Relaxed structures: Na4AuIBrCl

A uniaxial stress strained Na4AuIBrCl along [001]. Positive strain is tensile. Indices refer to the conventional cell of the ordered crystal (P2/m). The atoms and the rest of the lattice relaxed, so that the only stress is the imposed one.

Na4AuIBrCl (P2/m), relaxed in LDA (SIESTA):
{"group": "P2/m", "cell": {"a": 6.963, "b": 4.118, "c": 7.289, "beta": 109.55}, "sites": [["Au", "1a", 0, 0, 0], ["Br", "1g", 0.5, 0, 0.5], ["Cl", "1f", 0, 0.5, 0.5], ["I", "1e", 0.5, 0.5, 0], ["Na", "2m", 0.229, 0, 0.7253], ["Na", "2n", 0.2397, 0.5, 0.2638]]}

Na4AuIBrCl (P2/m), -1.6% uniaxial strain along [001], relaxed in r2SCAN (our DFT code):
{"group": "P2/m", "cell": {"a": 7.32, "b": 4.247, "c": 7.336, "beta": 109.21}, "sites": [["Au", "1a", 0, 0, 0], ["Br", "1g", 0.5, 0, 0.5], ["Cl", "1f", 0, 0.5, 0.5], ["I", "1e", 0.5, 0.5, 0], ["Na", "2m", 0.2303, 0, 0.726], ["Na", "2n", 0.2426, 0.5, 0.2655]]}

Na4AuIBrCl (P2/m), -1.6% uniaxial strain along [001], relaxed in PBEsol (our DFT code):
{"group": "P2/m", "cell": {"a": 7.271, "b": 4.219, "c": 7.325, "beta": 109.15}, "sites": [["Au", "1a", 0, 0, 0], ["Br", "1g", 0.5, 0, 0.5], ["Cl", "1f", 0, 0.5, 0.5], ["I", "1e", 0.5, 0.5, 0], ["Na", "2m", 0.2303, 0, 0.7258], ["Na", "2n", 0.2426, 0.5, 0.2655]]}

Na4AuIBrCl (P2/m), -1.6% uniaxial strain along [001], relaxed in LDA (SIESTA):
{"group": "P2/m", "cell": {"a": 7.02, "b": 4.133, "c": 7.173, "beta": 109.53}, "sites": [["Au", "1a", 0, 0, 0], ["Br", "1g", 0.5, 0, 0.5], ["Cl", "1f", 0, 0.5, 0.5], ["I", "1e", 0.5, 0.5, 0], ["Na", "2m", 0.229, 0, 0.7254], ["Na", "2n", 0.2401, 0.5, 0.2642]]}

Na4AuIBrCl (P2/m), -0.8% uniaxial strain along [001], relaxed in r2SCAN (our DFT code):
{"group": "P2/m", "cell": {"a": 7.3, "b": 4.238, "c": 7.395, "beta": 109.25}, "sites": [["Au", "1a", 0, 0, 0], ["Br", "1g", 0.5, 0, 0.5], ["Cl", "1f", 0, 0.5, 0.5], ["I", "1e", 0.5, 0.5, 0], ["Na", "2m", 0.2303, 0, 0.726], ["Na", "2n", 0.2426, 0.5, 0.2652]]}

Na4AuIBrCl (P2/m), -0.8% uniaxial strain along [001], relaxed in PBEsol (our DFT code):
{"group": "P2/m", "cell": {"a": 7.248, "b": 4.21, "c": 7.384, "beta": 109.18}, "sites": [["Au", "1a", 0, 0, 0], ["Br", "1g", 0.5, 0, 0.5], ["Cl", "1f", 0, 0.5, 0.5], ["I", "1e", 0.5, 0.5, 0], ["Na", "2m", 0.2302, 0, 0.7258], ["Na", "2n", 0.2426, 0.5, 0.2653]]}

Na4AuIBrCl (P2/m), -0.8% uniaxial strain along [001], relaxed in LDA (SIESTA):
{"group": "P2/m", "cell": {"a": 6.992, "b": 4.125, "c": 7.231, "beta": 109.53}, "sites": [["Au", "1a", 0, 0, 0], ["Br", "1g", 0.5, 0, 0.5], ["Cl", "1f", 0, 0.5, 0.5], ["I", "1e", 0.5, 0.5, 0], ["Na", "2m", 0.229, 0, 0.7254], ["Na", "2n", 0.2399, 0.5, 0.264]]}

Na4AuIBrCl (P2/m), +0.8% uniaxial strain along [001], relaxed in r2SCAN (our DFT code):
{"group": "P2/m", "cell": {"a": 7.263, "b": 4.223, "c": 7.515, "beta": 109.38}, "sites": [["Au", "1a", 0, 0, 0], ["Br", "1g", 0.5, 0, 0.5], ["Cl", "1f", 0, 0.5, 0.5], ["I", "1e", 0.5, 0.5, 0], ["Na", "2m", 0.2302, 0, 0.7258], ["Na", "2n", 0.2426, 0.5, 0.2647]]}

Na4AuIBrCl (P2/m), +0.8% uniaxial strain along [001], relaxed in PBEsol (our DFT code):
{"group": "P2/m", "cell": {"a": 7.204, "b": 4.195, "c": 7.503, "beta": 109.28}, "sites": [["Au", "1a", 0, 0, 0], ["Br", "1g", 0.5, 0, 0.5], ["Cl", "1f", 0, 0.5, 0.5], ["I", "1e", 0.5, 0.5, 0], ["Na", "2m", 0.2301, 0, 0.7256], ["Na", "2n", 0.2425, 0.5, 0.2648]]}

Na4AuIBrCl (P2/m), +0.8% uniaxial strain along [001], relaxed in LDA (SIESTA):
{"group": "P2/m", "cell": {"a": 6.933, "b": 4.111, "c": 7.348, "beta": 109.57}, "sites": [["Au", "1a", 0, 0, 0], ["Br", "1g", 0.5, 0, 0.5], ["Cl", "1f", 0, 0.5, 0.5], ["I", "1e", 0.5, 0.5, 0], ["Na", "2m", 0.2291, 0, 0.7253], ["Na", "2n", 0.2395, 0.5, 0.2636]]}

Na4AuIBrCl (P2/m), +1.6% uniaxial strain along [001], relaxed in r2SCAN (our DFT code):
{"group": "P2/m", "cell": {"a": 7.246, "b": 4.216, "c": 7.574, "beta": 109.48}, "sites": [["Au", "1a", 0, 0, 0], ["Br", "1g", 0.5, 0, 0.5], ["Cl", "1f", 0, 0.5, 0.5], ["I", "1e", 0.5, 0.5, 0], ["Na", "2m", 0.2302, 0, 0.7256], ["Na", "2n", 0.2426, 0.5, 0.2645]]}

Na4AuIBrCl (P2/m), +1.6% uniaxial strain along [001], relaxed in PBEsol (our DFT code):
{"group": "P2/m", "cell": {"a": 7.183, "b": 4.188, "c": 7.563, "beta": 109.35}, "sites": [["Au", "1a", 0, 0, 0], ["Br", "1g", 0.5, 0, 0.5], ["Cl", "1f", 0, 0.5, 0.5], ["I", "1e", 0.5, 0.5, 0], ["Na", "2m", 0.2301, 0, 0.7255], ["Na", "2n", 0.2425, 0.5, 0.2646]]}

Na4AuIBrCl (P2/m), +1.6% uniaxial strain along [001], relaxed in LDA (SIESTA):
{"group": "P2/m", "cell": {"a": 6.906, "b": 4.106, "c": 7.406, "beta": 109.63}, "sites": [["Au", "1a", 0, 0, 0], ["Br", "1g", 0.5, 0, 0.5], ["Cl", "1f", 0, 0.5, 0.5], ["I", "1e", 0.5, 0.5, 0], ["Na", "2m", 0.229, 0, 0.7253], ["Na", "2n", 0.2394, 0.5, 0.2633]]}

Na4AuIBrCl (P2/m), +1.6% uniaxial strain along [001], other dimensions held, relaxed in r2SCAN (our DFT code):
{"group": "P2/m", "cell": {"a": 7.294, "b": 4.23, "c": 7.574, "beta": 109.59}, "sites": [["Au", "1a", 0, 0, 0], ["Br", "1g", 0.5, 0, 0.5], ["Cl", "1f", 0, 0.5, 0.5], ["I", "1e", 0.5, 0.5, 0], ["Na", "2m", 0.2303, 0, 0.7257], ["Na", "2n", 0.2429, 0.5, 0.2645]]}

Na4AuIBrCl (P2/m), +1.6% uniaxial strain along [001], other dimensions held, relaxed in PBEsol (our DFT code):
{"group": "P2/m", "cell": {"a": 7.238, "b": 4.202, "c": 7.563, "beta": 109.5}, "sites": [["Au", "1a", 0, 0, 0], ["Br", "1g", 0.5, 0, 0.5], ["Cl", "1f", 0, 0.5, 0.5], ["I", "1e", 0.5, 0.5, 0], ["Na", "2m", 0.2302, 0, 0.7256], ["Na", "2n", 0.2428, 0.5, 0.2645]]}

Na4AuIBrCl (P2/m), +1.6% uniaxial strain along [001], other dimensions held, relaxed in LDA (SIESTA):
{"group": "P2/m", "cell": {"a": 6.977, "b": 4.118, "c": 7.406, "beta": 109.82}, "sites": [["Au", "1a", 0, 0, 0], ["Br", "1g", 0.5, 0, 0.5], ["Cl", "1f", 0, 0.5, 0.5], ["I", "1e", 0.5, 0.5, 0], ["Na", "2m", 0.2291, 0, 0.7254], ["Na", "2n", 0.2398, 0.5, 0.2633]]}
